Relaxed structures: GaAlNP

One point defect at a time was put into GaAlNP: Ga-on-N antisite; P vacancy; N interstitial. The perfect cell has 36 atoms. Its lattice was held, and the atoms relaxed.

A neutral Ga-on-N antisite in GaAlNP (P3m1), 36-atom cell, relaxed in PBEsol (VASP):
{"group": "R3m", "cell": {"a": 10.501, "c": 17.45}, "sites": [["Al", "3a", 0, 0, 0.1066], ["Al", "3a", 0, 0, 0.4302], ["Al", "3a", 0, 0, 0.7658], ["Al", "18c", 0.0009, 0.3359, 0.0951], ["Ga", "3a", 0, 0, 0.9631], ["Ga", "9b", 0.0756, 0.5378, 0.6233], ["Ga", "9b", 0.1104, 0.2207, 0.6241], ["Ga", "9b", 0.1108, 0.2216, 0.2888], ["N", "3a", 0, 0, 0.3216], ["N", "3a", 0, 0, 0.6573], ["N", "18c", 0.0042, 0.3466, 0.9879], ["P", "9b", 0.1057, 0.5529, 0.822], ["P", "9b", 0.1061, 0.5531, 0.4872], ["P", "9b", 0.1111, 0.2221, 0.4905]]}

A neutral P vacancy in GaAlNP (P3m1), 36-atom cell, spin-polarized, relaxed in PBEsol (VASP):
{"group": "R3m", "cell": {"a": 10.501, "c": 17.45}, "sites": [["Al", "9b", 0.1889, 0.0944, 0.8722], ["Al", "9b", 0.221, 0.442, 0.2075], ["Al", "9b", 0.2214, 0.4429, 0.8756], ["Ga", "3a", 0, 0, 0.0803], ["Ga", "3a", 0, 0, 0.4018], ["Ga", "3a", 0, 0, 0.7285], ["Ga", "18c", 0.0002, 0.3323, 0.4], ["N", "9b", 0.2201, 0.1101, 0.7641], ["N", "9b", 0.2208, 0.1104, 0.0995], ["N", "9b", 0.2219, 0.4439, 0.0993], ["P", "3a", 0, 0, 0.2665], ["P", "3a", 0, 0, 0.5961], ["P", "18c", 0.0119, 0.3418, 0.5983]]}

A neutral N interstitial in GaAlNP (P3m1), 36-atom cell, spin-polarized, relaxed in PBEsol (VASP):
37
Lattice="5.2505 -3.0314 -5.8166 0 -6.0628 5.8166 -5.2505 -3.0314 -5.8166" pbc="T T T"
Ga 1.724 -5.065 -8.551
Ga 0.013 -8.109 -8.542
Ga -1.776 -5.021 -8.543
Al -1.804 -7.113 -6.267
Al 1.834 -7.115 -6.124
Al -0.01 -3.968 -6.12
Al 3.491 -4.04 -6.054
Al -0.093 -10.095 -5.973
Al -3.545 -4.127 -5.973
P -0.005 -8.021 -5.114
P -1.718 -5.111 -5.101
P 1.711 -5.074 -5.134
P -2.75 -7.698 -4.13
Ga 1.762 -5.043 -2.822
Ga 3.363 -8.089 -2.703
Ga 0.027 -8.001 -2.747
Ga -1.662 -5.069 -2.738
Ga -0.076 -2.13 -2.701
Ga -4.11 -8.42 -2.526
N 3.52 -4.026 -2.29
N -0.025 -10.07 -2.19
N 1.749 -7.051 -2.177
N -3.477 -4.074 -2.192
N 0.021 -4.05 -2.173
N -1.442 -6.895 -2.078
N 5.01 -7.113 -2.029
N 1.588 -1.184 -2.029
Al -1.727 -7.062 -0.274
Al 1.723 -6.858 -0.299
Al 0.185 -4.167 -0.294
N 1.829 -5.013 0.047
P -3.512 -8.09 0.713
P 0.044 -8.005 0.787
P 3.365 -8.033 0.787
P -1.643 -5.058 0.788
P -0.034 -2.156 0.787
N -1.801 -7.099 3.684
